Monoclinic ScCuSnS3 from first principles

ScCuSnS3 was modelled from YCuSnS3 (P21/m) by replacing Y by Sc.

How was it computed?
We optimised the atoms and lattice with plane-wave PBEsol, keeping the symmetry. For comparison we relaxed it with the hybrid HSE06 and the machine-learned potential PET-OMAD-S.

Computing times, on virtual CPUs of a shared AMD EPYC server
Method | k-points | One run
PBEsol | 7×3×4 | 51 s on 1 CPU
r2SCAN | 7×3×4 | 51 s on 1 CPU
Hartree-Fock | 4×2×2 | 3.5 min on 1 CPU
HSE06 | 4×2×3 | 2.1 min on 1 CPU
PET-OMAD-S | n/a | under 1 s on 1 CPU
One run is the wall time to compute the 12-atom cell from scratch, at fixed geometry with those k-points, plus any analysis of its bands, orbitals and charges, which differs between methods. Semilocal runs correct the energies, forces and stresses of HSE06 for a coarse k-mesh, and a single run's time leaves them out.

The formation energy's elemental references include the S8 molecule. The HSE06 k-mesh is coarse, which can put its gap about 0.05 eV off.

Where are the atoms?
{"space_group": "P21/m (No. 11)", "abc_angstrom": [3.748, 9.558, 6.57], "angles": [90, 106.2, 90], "sites": [["S", "2e", 0.0654, 0.75, 0.152], ["S", "4f", 0.632, 0.0561, 0.2722], ["Cu", "2e", 0.5471, 0.25, 0.0625], ["Sc", "2a", 0, 0, 0], ["Sn", "2e", 0.3343, 0.25, 0.4939]]}

Sn has 3 S at 2.75 to 2.78 Å.

What is known of its stability?
At 0 K, PBEsol finds a vibration that is very soft or unstable.

What does the calculation predict?
Band gap (eV): PBEsol gives 0.71, HSE06 gives 1.55
Formation energy (eV/atom): PBEsol gives −1.058, HSE06 gives −1.112, PET-OMAD-S gives −1.058
Volume per atom (Å³): PBEsol gives 18.83, HSE06 gives 20.04, PET-OMAD-S gives 18.84
Bulk modulus (GPa): PBEsol gives 50, PET-OMAD-S gives 49
Harmonic-mean electron mass (m_e): PBEsol gives 0.562, HSE06 gives 0.572
Harmonic-mean hole mass (m_e): PBEsol gives 0.52, HSE06 gives 0.54

In PBEsol the gap is indirect; the valence edge is mainly S p and Cu d; the conduction edge is mainly Sc d and Sn p. Hartree-Fock typically makes a semiconductor's gap 5.9 eV too wide. Hartree-Fock in a DFT program disagrees on the band gap, giving 6.76 eV.